Relaxed structures: GaPO4

A uniaxial stress strained GaPO4 along [110]. Positive strain is tensile. Indices refer to the conventional cell of the ordered crystal (I-4). The atoms and the rest of the lattice relaxed, so that the only stress is the imposed one.

GaPO4 (I-4), relaxed in vdW-DF3-opt2 (Quantum ESPRESSO):
{"group": "I-4", "cell": {"a": 4.804, "c": 7.464}, "sites": [["Ga", "2a", 0, 0, 0], ["O", "8g", 0.1558, 0.281, 0.8653], ["P", "2d", 0, 0.5, 0.75]]}

GaPO4 (I-4), relaxed in PBEsol+D3 (SIESTA) (doubtful: it relaxed to a cell whose proportions differ from the given one's by over 8%):
{"group": "I-4", "cell": {"a": 4.643, "c": 7.497}, "sites": [["Ga", "2a", 0, 0, 0], ["O", "8g", 0.1754, 0.2821, 0.8651], ["P", "2d", 0, 0.5, 0.75]]}

GaPO4 (I-4), +0.5% uniaxial strain along [110], relaxed in HSE06 (VASP):
{"group": "C2", "cell": {"a": 7.056, "b": 7.436, "c": 5.0, "beta": 134.85}, "sites": [["Ga", "2a", 0, 0.0002, 0], ["O", "4c", 0.1211, 0.1348, 0.399], ["O", "4c", 0.2214, 0.3651, 0.842], ["P", "2b", 0, 0.25, 0.5]]}

GaPO4 (I-4), +0.5% uniaxial strain along [110], relaxed in PBEsol (Quantum ESPRESSO):
{"group": "C2", "cell": {"a": 6.962, "b": 7.396, "c": 4.934, "beta": 134.86}, "sites": [["Ga", "2a", 0, 0.0002, 0], ["O", "4c", 0.1359, 0.1343, 0.4146], ["O", "4c", 0.2205, 0.3656, 0.8559], ["P", "2b", 0, 0.25, 0.5]]}

GaPO4 (I-4), +0.5% uniaxial strain along [110], relaxed in r2SCAN (VASP):
{"group": "C2", "cell": {"a": 6.956, "b": 7.415, "c": 4.928, "beta": 134.88}, "sites": [["Ga", "2a", 0, 0.0002, 0], ["O", "4c", 0.1342, 0.1346, 0.4138], ["O", "4c", 0.2198, 0.3653, 0.8536], ["P", "2b", 0, 0.25, 0.5]]}

GaPO4 (I-4), +0.5% uniaxial strain along [110], relaxed in vdW-DF3-opt2 (Quantum ESPRESSO):
{"group": "C2", "cell": {"a": 6.797, "b": 7.447, "c": 4.815, "beta": 134.87}, "sites": [["Ga", "2a", 0, 0.0002, 0], ["O", "4c", 0.1552, 0.1345, 0.4359], ["O", "4c", 0.2184, 0.3654, 0.8732], ["P", "2b", 0, 0.2501, 0.5]]}

GaPO4 (I-4), +0.5% uniaxial strain along [110], relaxed in PBEsol+D3 (SIESTA):
{"group": "C2", "cell": {"a": 6.572, "b": 7.477, "c": 4.656, "beta": 134.87}, "sites": [["Ga", "2a", 0, 0.9997, 0], ["O", "4c", 0.1742, 0.1348, 0.8916], ["O", "4c", 0.2182, 0.3653, 0.5434], ["P", "2b", 0, 0.25, 0.5]]}

GaPO4 (I-4), +1% uniaxial strain along [110], relaxed in HSE06 (VASP):
{"group": "C2", "cell": {"a": 7.056, "b": 7.423, "c": 5.012, "beta": 134.7}, "sites": [["Ga", "2a", 0, 0.0004, 0], ["O", "4c", 0.1203, 0.1346, 0.3979], ["O", "4c", 0.221, 0.3651, 0.8401], ["P", "2b", 0, 0.2501, 0.5]]}

GaPO4 (I-4), +1% uniaxial strain along [110], relaxed in PBEsol (Quantum ESPRESSO):
{"group": "C2", "cell": {"a": 6.964, "b": 7.38, "c": 4.946, "beta": 134.72}, "sites": [["Ga", "2a", 0, 0.0005, 0], ["O", "4c", 0.1352, 0.134, 0.4136], ["O", "4c", 0.22, 0.3657, 0.8541], ["P", "2b", 0, 0.2501, 0.5]]}

GaPO4 (I-4), +1% uniaxial strain along [110], relaxed in r2SCAN (VASP):
{"group": "C2", "cell": {"a": 6.959, "b": 7.4, "c": 4.94, "beta": 134.74}, "sites": [["Ga", "2a", 0, 0.0004, 0], ["O", "4c", 0.1334, 0.1344, 0.4127], ["O", "4c", 0.2193, 0.3654, 0.8518], ["P", "2b", 0, 0.2501, 0.5]]}

GaPO4 (I-4), +1% uniaxial strain along [110], relaxed in vdW-DF3-opt2 (Quantum ESPRESSO):
{"group": "C2", "cell": {"a": 6.801, "b": 7.428, "c": 4.828, "beta": 134.74}, "sites": [["Ga", "2a", 0, 0.0005, 0], ["O", "4c", 0.1545, 0.1342, 0.4349], ["O", "4c", 0.218, 0.3655, 0.8715], ["P", "2b", 0, 0.2501, 0.5]]}

GaPO4 (I-4), +1% uniaxial strain along [110], relaxed in PBEsol+D3 (SIESTA):
{"group": "C2", "cell": {"a": 6.582, "b": 7.457, "c": 4.672, "beta": 134.78}, "sites": [["Ga", "2a", 0, 0.9995, 0], ["O", "4c", 0.173, 0.1347, 0.8899], ["O", "4c", 0.2185, 0.3656, 0.5446], ["P", "2b", 0, 0.2499, 0.5]]}

GaPO4 (I-4), +1.5% uniaxial strain along [110], relaxed in HSE06 (VASP):
{"group": "C2", "cell": {"a": 7.059, "b": 7.408, "c": 5.025, "beta": 134.57}, "sites": [["Ga", "2a", 0, 0.0006, 0], ["O", "4c", 0.1195, 0.1344, 0.3968], ["O", "4c", 0.2206, 0.3652, 0.8383], ["P", "2b", 0, 0.2501, 0.5]]}

GaPO4 (I-4), +1.5% uniaxial strain along [110], relaxed in PBEsol (Quantum ESPRESSO):
{"group": "C2", "cell": {"a": 6.966, "b": 7.365, "c": 4.959, "beta": 134.58}, "sites": [["Ga", "2a", 0, 0.0007, 0], ["O", "4c", 0.1344, 0.1338, 0.4125], ["O", "4c", 0.2196, 0.3658, 0.8524], ["P", "2b", 0, 0.2501, 0.5]]}

GaPO4 (I-4), +1.5% uniaxial strain along [110], relaxed in r2SCAN (VASP):
{"group": "C2", "cell": {"a": 6.961, "b": 7.385, "c": 4.953, "beta": 134.6}, "sites": [["Ga", "2a", 0, 0.0006, 0], ["O", "4c", 0.1327, 0.1341, 0.4116], ["O", "4c", 0.2189, 0.3655, 0.8501], ["P", "2b", 0, 0.2501, 0.5]]}

GaPO4 (I-4), +1.5% uniaxial strain along [110], relaxed in LDA (GPAW):
{"group": "C2", "cell": {"a": 6.848, "b": 7.348, "c": 4.874, "beta": 134.61}, "sites": [["Ga", "2a", 0, 0.0008, 0], ["O", "4c", 0.1518, 0.1342, 0.4339], ["O", "4c", 0.2156, 0.3654, 0.8659], ["P", "2b", 0, 0.2501, 0.5]]}

GaPO4 (I-4), +1.5% uniaxial strain along [110], relaxed in vdW-DF3-opt2 (Quantum ESPRESSO):
{"group": "C2", "cell": {"a": 6.806, "b": 7.409, "c": 4.841, "beta": 134.61}, "sites": [["Ga", "2a", 0, 0.0007, 0], ["O", "4c", 0.1537, 0.134, 0.4339], ["O", "4c", 0.2175, 0.3656, 0.8698], ["P", "2b", 0, 0.2501, 0.5]]}

GaPO4 (I-4), +1.5% uniaxial strain along [110], relaxed in PBEsol+D3 (SIESTA):
{"group": "C2", "cell": {"a": 6.593, "b": 7.432, "c": 4.687, "beta": 134.69}, "sites": [["Ga", "2a", 0, 0.9993, 0], ["O", "4c", 0.1718, 0.1345, 0.8882], ["O", "4c", 0.2186, 0.3658, 0.5456], ["P", "2b", 0, 0.2499, 0.5]]}

GaPO4 (I-4), +1.5% uniaxial strain along [110], other dimensions held, relaxed in HSE06 (VASP):
{"group": "C2", "cell": {"a": 7.054, "b": 7.453, "c": 5.026, "beta": 134.57}, "sites": [["Ga", "2a", 0, 0.0007, 0], ["O", "4c", 0.1182, 0.1348, 0.395], ["O", "4c", 0.2211, 0.3648, 0.8375], ["P", "2b", 0, 0.2501, 0.5]]}

GaPO4 (I-4), +1.5% uniaxial strain along [110], other dimensions held, relaxed in PBEsol (Quantum ESPRESSO):
{"group": "C2", "cell": {"a": 6.96, "b": 7.411, "c": 4.958, "beta": 134.57}, "sites": [["Ga", "2a", 0, 0.0008, 0], ["O", "4c", 0.1333, 0.1342, 0.4108], ["O", "4c", 0.2201, 0.3653, 0.8516], ["P", "2b", 0, 0.2501, 0.5]]}

GaPO4 (I-4), +1.5% uniaxial strain along [110], other dimensions held, relaxed in r2SCAN (VASP):
{"group": "C2", "cell": {"a": 6.948, "b": 7.43, "c": 4.95, "beta": 134.57}, "sites": [["Ga", "2a", 0, 0.0007, 0], ["O", "4c", 0.1319, 0.1346, 0.4102], ["O", "4c", 0.2193, 0.365, 0.8494], ["P", "2b", 0, 0.2501, 0.5]]}

GaPO4 (I-4), +1.5% uniaxial strain along [110], other dimensions held, relaxed in vdW-DF3-opt2 (Quantum ESPRESSO):
{"group": "C2", "cell": {"a": 6.791, "b": 7.464, "c": 4.838, "beta": 134.57}, "sites": [["Ga", "2a", 0, 0.0009, 0], ["O", "4c", 0.1529, 0.1344, 0.4323], ["O", "4c", 0.218, 0.3651, 0.8692], ["P", "2b", 0, 0.2501, 0.5]]}

GaPO4 (I-4), +1.5% uniaxial strain along [110], other dimensions held, relaxed in PBEsol+D3 (SIESTA) (doubtful: it relaxed to a cell whose proportions differ from the given one's by over 8%):
{"group": "C2", "cell": {"a": 6.566, "b": 7.498, "c": 4.678, "beta": 134.57}, "sites": [["Ga", "2a", 0, 0.0009, 0], ["O", "4c", 0.1725, 0.1347, 0.4527], ["O", "4c", 0.2168, 0.3648, 0.8876], ["P", "2b", 0, 0.2501, 0.5]]}
